Relaxed structures: ZrV2

The amount of Ti in ZrV2 was varied, by putting it in place of one Zr atom in cells of 24 and 12 atoms. In each cell the atoms and the lattice relaxed.

ZrV2 (Fd-3m), relaxed in LAK (VASP):
{"group": "Fd-3m", "origin": 2, "cell": {"a": 7.475}, "sites": [["V", "16c", 0, 0, 0], ["Zr", "8b", 0.125, 0.125, 0.625]]}

Ti substituting for Zr in ZrV2 (Fd-3m), 12.5% Ti, relaxed in r2SCAN (VASP):
{"group": "P-43m", "cell": {"a": 7.31}, "sites": [["Ti", "1b", 0.5, 0.5, 0.5], ["V", "4e", 0.1261, 0.1261, 0.1261], ["V", "12i", 0.1332, 0.38, 0.38], ["Zr", "3d", 0, 0, 0.5], ["Zr", "4e", 0.2508, 0.2508, 0.7492]]}

Ti substituting for Zr in ZrV2 (Fd-3m), 12.5% Ti, relaxed in PBEsol (Quantum ESPRESSO):
{"group": "P-43m", "cell": {"a": 7.229}, "sites": [["Ti", "1b", 0.5, 0.5, 0.5], ["V", "4e", 0.1256, 0.1256, 0.1256], ["V", "12i", 0.1315, 0.3786, 0.3786], ["Zr", "3d", 0, 0, 0.5], ["Zr", "4e", 0.2515, 0.2515, 0.7485]]}

Ti substituting for Zr in ZrV2 (Fd-3m), 12.5% Ti, relaxed in PBE (VASP):
{"group": "P-43m", "cell": {"a": 7.324}, "sites": [["Ti", "1b", 0.5, 0.5, 0.5], ["V", "4e", 0.1257, 0.1257, 0.1257], ["V", "12i", 0.1319, 0.3789, 0.3789], ["Zr", "3d", 0, 0, 0.5], ["Zr", "4e", 0.2515, 0.2515, 0.7485]]}

Ti substituting for Zr in ZrV2 (Fd-3m), 12.5% Ti, relaxed in LAK (VASP):
{"group": "P-43m", "cell": {"a": 7.444}, "sites": [["Ti", "1b", 0.5, 0.5, 0.5], ["V", "4e", 0.1272, 0.1272, 0.1272], ["V", "12i", 0.1367, 0.3828, 0.3828], ["Zr", "3d", 0, 0, 0.5], ["Zr", "4e", 0.2497, 0.2497, 0.7503]]}

Ti substituting for Zr in ZrV2 (Fd-3m), 12.5% Ti, relaxed in AM05 (SIESTA):
{"group": "P-43m", "cell": {"a": 7.251}, "sites": [["Ti", "1b", 0.5, 0.5, 0.5], ["V", "4e", 0.1256, 0.1256, 0.1256], ["V", "12i", 0.1313, 0.3786, 0.3786], ["Zr", "3d", 0, 0, 0.5], ["Zr", "4e", 0.2513, 0.2513, 0.7487]]}

Ti substituting for Zr in ZrV2 (Fd-3m), 25% Ti, relaxed in r2SCAN (VASP):
{"group": "P-4m2", "cell": {"a": 5.181, "c": 7.206}, "sites": [["Ti", "1d", 0, 0, 0.5], ["V", "4j", 0, 0.2437, 0.8663], ["V", "4k", 0.2389, 0.5, 0.6089], ["Zr", "1b", 0.5, 0.5, 0], ["Zr", "2g", 0, 0.5, 0.2494]]}

Ti substituting for Zr in ZrV2 (Fd-3m), 25% Ti, relaxed in PBEsol (Quantum ESPRESSO):
{"group": "P-4m2", "cell": {"a": 5.112, "c": 7.145}, "sites": [["Ti", "1d", 0, 0, 0.5], ["V", "4j", 0, 0.2446, 0.868], ["V", "4k", 0.243, 0.5, 0.616], ["Zr", "1b", 0.5, 0.5, 0], ["Zr", "2g", 0, 0.5, 0.2521]]}

Ti substituting for Zr in ZrV2 (Fd-3m), 25% Ti, relaxed in PBE (VASP):
{"group": "P-4m2", "cell": {"a": 5.185, "c": 7.228}, "sites": [["Ti", "1d", 0, 0, 0.5], ["V", "4j", 0, 0.2441, 0.8674], ["V", "4k", 0.2416, 0.5, 0.6135], ["Zr", "1b", 0.5, 0.5, 0], ["Zr", "2g", 0, 0.5, 0.2516]]}

Ti substituting for Zr in ZrV2 (Fd-3m), 25% Ti, relaxed in LAK (VASP):
{"group": "P-4m2", "cell": {"a": 5.277, "c": 7.313}, "sites": [["Ti", "1d", 0, 0, 0.5], ["V", "4j", 0, 0.2416, 0.8646], ["V", "4k", 0.2378, 0.5, 0.6049], ["Zr", "1b", 0.5, 0.5, 0], ["Zr", "2g", 0, 0.5, 0.2473]]}

Ti substituting for Zr in ZrV2 (Fd-3m), 25% Ti, relaxed in AM05 (SIESTA):
{"group": "P-4m2", "cell": {"a": 5.123, "c": 7.177}, "sites": [["Ti", "1d", 0, 0, 0.5], ["V", "4j", 0, 0.245, 0.8682], ["V", "4k", 0.2432, 0.5, 0.616], ["Zr", "1b", 0.5, 0.5, 0], ["Zr", "2g", 0, 0.5, 0.252]]}
